Relaxed structures: Ta2WMo2

Films of Ta2WMo2 with (010) faces were cut to different thicknesses. Each has the bulk's composition, and bare surfaces. Indices refer to the conventional cell of the ordered crystal (Fmmm). The in-plane lattice was held at the bulk's, and all atoms relaxed.

Ta2WMo2 (Fmmm), relaxed in r2SCAN (VASP):
{"group": "Fmmm", "cell": {"a": 3.189, "b": 4.609, "c": 22.603}, "sites": [["Mo", "8i", 0, 0, 0.4036], ["Ta", "8i", 0, 0, 0.1968], ["W", "4a", 0, 0, 0]]}

The (010) surface of Ta2WMo2 (Fmmm), 4.6 Å film, relaxed in r2SCAN (VASP):
10
Lattice="11.4133 0.0005 0 -0.4457 3.1577 0 0 0 15.2845" pbc="T T F"
Ta 6.744 0.952 6.476
Ta 4.224 2.206 6.476
Mo 2.282 0.322 6.63
Mo 8.686 2.836 6.63
W -0.223 1.579 6.667
W 0 0 8.618
Mo 8.909 1.257 8.654
Mo 2.059 1.901 8.654
Ta 4.447 0.628 8.809
Ta 6.521 2.531 8.809

The (010) surface of Ta2WMo2 (Fmmm), 6.9 Å film, relaxed in r2SCAN (VASP):
15
Lattice="11.4133 0.0005 0 -0.4457 3.1577 0 0 0 17.5691" pbc="T T F"
Ta 6.802 0.96 6.454
Ta 4.166 2.198 6.454
Mo 2.177 0.307 6.587
W -0.223 1.579 6.635
Mo 8.79 2.851 6.587
W 0 0 8.785
Ta 4.441 0.627 8.785
Mo 8.973 1.266 8.785
Mo 1.995 1.892 8.785
Ta 6.526 2.531 8.785
W -0.223 1.579 10.935
Mo 2.177 0.307 10.982
Mo 8.79 2.851 10.982
Ta 6.802 0.96 11.115
Ta 4.166 2.198 11.115

The (010) surface of Ta2WMo2 (Fmmm), 9.1 Å film, relaxed in r2SCAN (VASP):
20
Lattice="11.4133 0.0005 0 -0.4457 3.1577 0 0 0 19.8536" pbc="T T F"
Ta 6.817 0.962 6.442
Ta 4.151 2.196 6.442
Mo 2.171 0.306 6.589
W -0.223 1.579 6.644
Mo 8.797 2.852 6.589
Ta 4.433 0.626 8.746
Ta 6.534 2.533 8.746
W 0 0 8.804
Mo 8.991 1.269 8.781
Mo 1.977 1.889 8.781
W -0.223 1.579 11.05
Mo 2.2 0.31 11.073
Ta 6.757 0.954 11.107
Ta 4.211 2.205 11.107
Mo 8.768 2.848 11.073
W 0 0 13.21
Mo 9.02 1.273 13.265
Mo 1.948 1.885 13.265
Ta 4.374 0.617 13.412
Ta 6.594 2.541 13.412
